Relaxed structures: Pb2Hf2N3F3

Hydrostatic pressure was applied to Pb2Hf2N3F3. The atoms and the lattice relaxed at each pressure.

Pb2Hf2N3F3 (Pmmm), at 4 GPa, relaxed in PBE:
{"group": "Pmmm", "cell": {"a": 4.059, "b": 4.209, "c": 8.628}, "sites": [["F", "1f", 0.5, 0.5, 0], ["F", "2r", 0, 0.5, 0.2118], ["Hf", "2t", 0.5, 0.5, 0.2653], ["N", "1h", 0.5, 0.5, 0.5], ["N", "2s", 0.5, 0, 0.227], ["Pb", "1a", 0, 0, 0], ["Pb", "1c", 0, 0, 0.5]]}

Pb2Hf2N3F3 (Pmmm), at 8 GPa, relaxed in PBE:
{"group": "Pmmm", "cell": {"a": 4.012, "b": 4.178, "c": 8.558}, "sites": [["F", "1f", 0.5, 0.5, 0], ["F", "2r", 0, 0.5, 0.2076], ["Hf", "2t", 0.5, 0.5, 0.2648], ["N", "1h", 0.5, 0.5, 0.5], ["N", "2s", 0.5, 0, 0.226], ["Pb", "1a", 0, 0, 0], ["Pb", "1c", 0, 0, 0.5]]}

Pb2Hf2N3F3 (Pmmm), at 12 GPa, relaxed in PBE:
{"group": "Pmmm", "cell": {"a": 3.968, "b": 4.149, "c": 8.498}, "sites": [["F", "1f", 0.5, 0.5, 0], ["F", "2r", 0, 0.5, 0.2035], ["Hf", "2t", 0.5, 0.5, 0.2645], ["N", "1h", 0.5, 0.5, 0.5], ["N", "2s", 0.5, 0, 0.2251], ["Pb", "1a", 0, 0, 0], ["Pb", "1c", 0, 0, 0.5]]}

Pb2Hf2N3F3 (Pmmm), at 16 GPa, relaxed in PBE:
{"group": "Pmmm", "cell": {"a": 3.927, "b": 4.122, "c": 8.449}, "sites": [["F", "1f", 0.5, 0.5, 0], ["F", "2r", 0, 0.5, 0.2], ["Hf", "2t", 0.5, 0.5, 0.2643], ["N", "1h", 0.5, 0.5, 0.5], ["N", "2s", 0.5, 0, 0.2244], ["Pb", "1a", 0, 0, 0], ["Pb", "1c", 0, 0, 0.5]]}
